Relaxed structures: Al

Films of Al with (110) faces were cut to different thicknesses. Each has the bulk's composition, and bare surfaces. The in-plane lattice was held at the bulk's, and all atoms relaxed.

The (110) surface of Al (Fm-3m), 5.7 Å film, relaxed in PBEsol (VASP):
4
Lattice="2.8383 0 0 0 4.014 0 0 0 17.2618" pbc="T T F"
Al 1.419 2.007 6.579
Al 0 0 7.874
Al 1.419 2.007 9.388
Al 0 0 10.682

The (110) surface of Al (Fm-3m), 7.1 Å film, relaxed in PBEsol (VASP):
5
Lattice="2.8383 0 0 0 4.014 0 0 0 18.6824" pbc="T T F"
Al 1.419 2.007 6.584
Al 0 0 7.912
Al 1.419 2.007 9.341
Al 0 0 10.771
Al 1.419 2.007 12.099

The (110) surface of Al (Fm-3m), 9.9 Å film, relaxed in PBEsol (VASP):
7
Lattice="2.8383 0 0 0 4.014 0 0 0 21.5236" pbc="T T F"
Al 1.419 2.007 6.573
Al 0 0 7.859
Al 1.419 2.007 9.347
Al 0 0 10.762
Al 1.419 2.007 12.177
Al 0 0 13.665
Al 1.419 2.007 14.951
